Relaxed structures: Si

In pure Si, one Si atom in 64 was replaced by Ti, V or Nb. All runs used one cell of 64 atoms, in which the atoms and the lattice relaxed.

Ti substituting for Si in Si (Ia-3), 1 in 64, relaxed in r2SCAN (our DFT code):
{"group": "R3", "cell": {"a": 18.841, "c": 11.447}, "sites": [["Si", "3a", 0, 0, 0.4021], ["Si", "3a", 0, 0, 0.6031], ["Si", "3a", 0, 0, 0.9438], ["Si", "9b", 0.0012, 0.5007, 0.3981], ["Si", "9b", 0.0016, 0.5012, 0.895], ["Si", "9b", 0.0102, 0.1349, 0.1215], ["Si", "9b", 0.0154, 0.6329, 0.6325], ["Si", "9b", 0.0166, 0.1332, 0.6315], ["Si", "9b", 0.017, 0.6331, 0.1329], ["Si", "9b", 0.0337, 0.2206, 0.9604], ["Si", "9b", 0.0352, 0.2167, 0.4644], ["Si", "9b", 0.0484, 0.3472, 0.6986], ["Si", "9b", 0.0485, 0.8505, 0.704], ["Si", "9b", 0.0501, 0.8547, 0.1945], ["Si", "9b", 0.0513, 0.3506, 0.1973], ["Si", "9b", 0.1295, 0.1134, 0.8733], ["Si", "9b", 0.1346, 0.1163, 0.3637], ["Si", "9b", 0.1497, 0.7009, 0.6985], ["Si", "9b", 0.1511, 0.7008, 0.2011], ["Si", "9b", 0.1665, 0.8324, 0.4315], ["Si", "9b", 0.1666, 0.8325, 0.9342], ["Si", "9b", 0.1802, 0.4653, 0.9628], ["Si", "9b", 0.1849, 0.4677, 0.4645], ["Ti", "3a", 0, 0, 0.1701]]}

Ti substituting for Si in Si (Ia-3), 1 in 64, relaxed in PBEsol (our DFT code):
{"group": "R3", "cell": {"a": 18.651, "c": 11.361}, "sites": [["Si", "3a", 0, 0, 0.4153], ["Si", "3a", 0, 0, 0.6167], ["Si", "3a", 0, 0, 0.9582], ["Si", "9b", 0.0005, 0.502, 0.6045], ["Si", "9b", 0.0014, 0.5011, 0.3983], ["Si", "9b", 0.0056, 0.5034, 0.8894], ["Si", "9b", 0.016, 0.6324, 0.1339], ["Si", "9b", 0.0169, 0.6347, 0.635], ["Si", "9b", 0.0171, 0.1341, 0.6301], ["Si", "9b", 0.0334, 0.2189, 0.9591], ["Si", "9b", 0.0359, 0.2165, 0.462], ["Si", "9b", 0.0465, 0.8477, 0.7045], ["Si", "9b", 0.0484, 0.3463, 0.6995], ["Si", "9b", 0.0502, 0.8631, 0.1913], ["Si", "9b", 0.0507, 0.3494, 0.1979], ["Si", "9b", 0.1264, 0.0018, 0.1136], ["Si", "9b", 0.1267, 0.1122, 0.8732], ["Si", "9b", 0.1339, 0.1139, 0.3633], ["Si", "9b", 0.1533, 0.7033, 0.2007], ["Si", "9b", 0.1542, 0.7028, 0.7], ["Si", "9b", 0.1663, 0.8321, 0.429], ["Si", "9b", 0.1767, 0.4632, 0.9589], ["Si", "9b", 0.1845, 0.4673, 0.4624], ["Ti", "3a", 0, 0, 0.1895]]}

Ti substituting for Si in Si (Ia-3), 1 in 64, relaxed in PBE0 (our DFT code):
{"group": "R3", "cell": {"a": 18.779, "c": 11.421}, "sites": [["Si", "3a", 0, 0, 0.4016], ["Si", "3a", 0, 0, 0.6029], ["Si", "3a", 0, 0, 0.9435], ["Si", "9b", 0.0016, 0.5011, 0.4007], ["Si", "9b", 0.0028, 0.5017, 0.8937], ["Si", "9b", 0.0077, 0.1338, 0.12], ["Si", "9b", 0.0164, 0.6329, 0.1336], ["Si", "9b", 0.0165, 0.6332, 0.634], ["Si", "9b", 0.0182, 0.1338, 0.6316], ["Si", "9b", 0.0331, 0.2211, 0.9601], ["Si", "9b", 0.0359, 0.2173, 0.4646], ["Si", "9b", 0.0477, 0.8499, 0.7048], ["Si", "9b", 0.0483, 0.3464, 0.6982], ["Si", "9b", 0.0501, 0.8572, 0.1937], ["Si", "9b", 0.0516, 0.3509, 0.1962], ["Si", "9b", 0.1299, 0.1128, 0.8739], ["Si", "9b", 0.1346, 0.116, 0.3644], ["Si", "9b", 0.1501, 0.701, 0.2006], ["Si", "9b", 0.1505, 0.7016, 0.6996], ["Si", "9b", 0.1666, 0.8321, 0.4291], ["Si", "9b", 0.1669, 0.8326, 0.9356], ["Si", "9b", 0.1803, 0.4659, 0.9632], ["Si", "9b", 0.1849, 0.468, 0.4636], ["Ti", "3a", 0, 0, 0.1681]]}

Ti substituting for Si in Si (Ia-3), 1 in 64, relaxed in HSE06 (VASP):
{"group": "R3", "cell": {"a": 18.754, "c": 11.408}, "sites": [["Si", "3a", 0, 0, 0.4026], ["Si", "3a", 0, 0, 0.6037], ["Si", "3a", 0, 0, 0.9442], ["Si", "9b", 0.0017, 0.5012, 0.4003], ["Si", "9b", 0.0031, 0.5018, 0.893], ["Si", "9b", 0.0073, 0.1334, 0.1197], ["Si", "9b", 0.0161, 0.6331, 0.634], ["Si", "9b", 0.0162, 0.6327, 0.1335], ["Si", "9b", 0.0183, 0.1339, 0.6316], ["Si", "9b", 0.0332, 0.2211, 0.9601], ["Si", "9b", 0.036, 0.217, 0.4643], ["Si", "9b", 0.0475, 0.8495, 0.705], ["Si", "9b", 0.0483, 0.3463, 0.6985], ["Si", "9b", 0.0499, 0.8572, 0.1938], ["Si", "9b", 0.0516, 0.351, 0.1962], ["Si", "9b", 0.1298, 0.1127, 0.8739], ["Si", "9b", 0.1345, 0.1161, 0.3648], ["Si", "9b", 0.1502, 0.7012, 0.2008], ["Si", "9b", 0.1504, 0.7016, 0.6995], ["Si", "9b", "1/6", 0.8322, 0.4289], ["Si", "9b", 0.1667, 0.8325, 0.9357], ["Si", "9b", 0.1804, 0.4659, 0.9631], ["Si", "9b", 0.1846, 0.4679, 0.4635], ["Ti", "3a", 0, 0, 0.1699]]}

V substituting for Si in Si (Ia-3), 1 in 64, spin-polarized, relaxed in r2SCAN (our DFT code):
{"group": "R3", "cell": {"a": 18.827, "c": 11.441}, "sites": [["Si", "3a", 0, 0, 0.398], ["Si", "3a", 0, 0, 0.5999], ["Si", "3a", 0, 0, 0.9446], ["Si", "9b", 0.0012, 0.5007, 0.3979], ["Si", "9b", 0.0017, 0.5013, 0.8957], ["Si", "9b", 0.0113, 0.1336, 0.1221], ["Si", "9b", 0.0156, 0.633, 0.6324], ["Si", "9b", 0.0161, 0.1328, 0.6312], ["Si", "9b", 0.0168, 0.6331, 0.1327], ["Si", "9b", 0.0339, 0.2198, 0.9614], ["Si", "9b", 0.0345, 0.2165, 0.4644], ["Si", "9b", 0.0486, 0.3476, 0.6986], ["Si", "9b", 0.0487, 0.8506, 0.7036], ["Si", "9b", 0.0497, 0.854, 0.1956], ["Si", "9b", 0.0511, 0.3501, 0.1978], ["Si", "9b", 0.1291, 0.1137, 0.8732], ["Si", "9b", 0.1345, 0.1159, 0.3642], ["Si", "9b", 0.1501, 0.701, 0.699], ["Si", "9b", 0.1512, 0.701, 0.2011], ["Si", "9b", 0.1665, 0.8327, 0.4321], ["Si", "9b", 0.1666, 0.8326, 0.9341], ["Si", "9b", 0.18, 0.4652, 0.9616], ["Si", "9b", 0.185, 0.4678, 0.465], ["V", "3a", 0, 0, 0.1655]]}

V substituting for Si in Si (Ia-3), 1 in 64, spin-polarized, relaxed in PBEsol (our DFT code) (doubtful):
{"group": "R3", "cell": {"a": 18.662, "c": 11.357}, "sites": [["Si", "3a", 0, 0, 0.4034], ["Si", "3a", 0, 0, 0.6059], ["Si", "3a", 0, 0, 0.9586], ["Si", "9b", 0.0006, 0.5011, 0.6035], ["Si", "9b", 0.0017, 0.5012, 0.3974], ["Si", "9b", 0.0035, 0.126, 0.1177], ["Si", "9b", 0.0042, 0.5027, 0.8927], ["Si", "9b", 0.0153, 0.1328, 0.6294], ["Si", "9b", 0.0156, 0.6334, 0.6335], ["Si", "9b", 0.0168, 0.633, 0.1336], ["Si", "9b", 0.0338, 0.2172, 0.9598], ["Si", "9b", 0.0354, 0.2167, 0.4626], ["Si", "9b", 0.0475, 0.8497, 0.7046], ["Si", "9b", 0.0492, 0.3478, 0.6986], ["Si", "9b", 0.0497, 0.8587, 0.1934], ["Si", "9b", 0.0502, 0.3486, 0.1981], ["Si", "9b", 0.1264, 0.113, 0.8747], ["Si", "9b", 0.1346, 0.1144, 0.3631], ["Si", "9b", 0.1523, 0.7023, 0.6997], ["Si", "9b", 0.1536, 0.7029, 0.2017], ["Si", "9b", 0.1663, 0.8322, 0.432], ["Si", "9b", 0.1766, 0.4631, 0.9586], ["Si", "9b", 0.1856, 0.468, 0.4633], ["V", "3a", 0, 0, 0.1779]]}

Nb substituting for Si in Si (Ia-3), 1 in 64, relaxed in r2SCAN (our DFT code):
{"group": "R3", "cell": {"a": 18.836, "c": 11.446}, "sites": [["Nb", "3a", 0, 0, 0.176], ["Si", "3a", 0, 0, 0.406], ["Si", "3a", 0, 0, 0.606], ["Si", "3a", 0, 0, 0.9476], ["Si", "9b", 0.0012, 0.5007, 0.3976], ["Si", "9b", 0.0014, 0.5008, 0.8954], ["Si", "9b", 0.0107, 0.1346, 0.1208], ["Si", "9b", 0.0148, 0.6326, 0.6321], ["Si", "9b", 0.0164, 0.1332, 0.6315], ["Si", "9b", 0.017, 0.6333, 0.1327], ["Si", "9b", 0.0337, 0.2198, 0.9593], ["Si", "9b", 0.0355, 0.2164, 0.4638], ["Si", "9b", 0.0485, 0.8504, 0.704], ["Si", "9b", 0.0487, 0.3475, 0.6978], ["Si", "9b", 0.0498, 0.8541, 0.1943], ["Si", "9b", 0.0511, 0.3508, 0.1966], ["Si", "9b", 0.1291, 0.114, 0.8738], ["Si", "9b", 0.1346, 0.1166, 0.3637], ["Si", "9b", 0.1492, 0.7007, 0.6982], ["Si", "9b", 0.1513, 0.7009, 0.2012], ["Si", "9b", 0.1662, 0.8322, 0.4319], ["Si", "9b", 0.1667, 0.8326, 0.9338], ["Si", "9b", 0.1805, 0.4657, 0.962], ["Si", "9b", 0.1856, 0.4679, 0.4644]]}

Nb substituting for Si in Si (Ia-3), 1 in 64, relaxed in PBEsol (our DFT code):
{"group": "R3", "cell": {"a": 18.663, "c": 11.347}, "sites": [["Nb", "3a", 0, 0, 0.1923], ["Si", "3a", 0, 0, 0.4199], ["Si", "3a", 0, 0, 0.6214], ["Si", "3a", 0, 0, 0.9586], ["Si", "9b", 0.0006, 0.5018, 0.6048], ["Si", "9b", 0.0016, 0.5011, 0.3983], ["Si", "9b", 0.005, 0.5029, 0.8887], ["Si", "9b", 0.0159, 0.1337, 0.6293], ["Si", "9b", 0.0163, 0.6331, 0.1347], ["Si", "9b", 0.0168, 0.6342, 0.6356], ["Si", "9b", 0.0332, 0.2184, 0.9578], ["Si", "9b", 0.0365, 0.2163, 0.4607], ["Si", "9b", 0.0473, 0.849, 0.7045], ["Si", "9b", 0.0487, 0.3465, 0.6991], ["Si", "9b", 0.0504, 0.8632, 0.1908], ["Si", "9b", 0.0508, 0.3502, 0.1971], ["Si", "9b", 0.1268, 0.1123, 0.8735], ["Si", "9b", 0.127, 0.0019, 0.1135], ["Si", "9b", 0.1333, 0.1143, 0.3637], ["Si", "9b", 0.1537, 0.703, 0.2013], ["Si", "9b", 0.154, 0.7029, 0.7001], ["Si", "9b", 0.1653, 0.8315, 0.4286], ["Si", "9b", 0.1777, 0.4637, 0.9587], ["Si", "9b", 0.1847, 0.4667, 0.4618]]}

Nb substituting for Si in Si (Ia-3), 1 in 64, relaxed in HSE06 (VASP):
{"group": "R3", "cell": {"a": 18.729, "c": 11.399}, "sites": [["Nb", "3a", 0, 0, 0.9293], ["Si", "3a", 0, 0, 0.1587], ["Si", "3a", 0, 0, 0.3588], ["Si", "3a", 0, 0, 0.7001], ["Si", "9b", 0.0016, 0.5013, 0.1484], ["Si", "9b", 0.0029, 0.5014, 0.6444], ["Si", "9b", 0.0075, 0.1326, 0.8686], ["Si", "9b", 0.0151, 0.6326, 0.3834], ["Si", "9b", 0.017, 0.1337, 0.3806], ["Si", "9b", 0.0172, 0.6333, 0.8839], ["Si", "9b", 0.0333, 0.2199, 0.7086], ["Si", "9b", 0.0359, 0.2173, 0.2136], ["Si", "9b", 0.0477, 0.85, 0.4544], ["Si", "9b", 0.0489, 0.3469, 0.4478], ["Si", "9b", 0.0494, 0.8565, 0.9434], ["Si", "9b", 0.0507, 0.35, 0.9463], ["Si", "9b", 0.129, 0.1135, 0.6242], ["Si", "9b", 0.135, 0.1157, 0.1135], ["Si", "9b", 0.1498, 0.701, 0.4487], ["Si", "9b", 0.152, 0.702, 0.951], ["Si", "9b", 0.1663, 0.8318, 0.1808], ["Si", "9b", 0.1666, 0.8327, 0.6845], ["Si", "9b", 0.1791, 0.4652, 0.7114], ["Si", "9b", 0.1856, 0.4682, 0.2133]]}
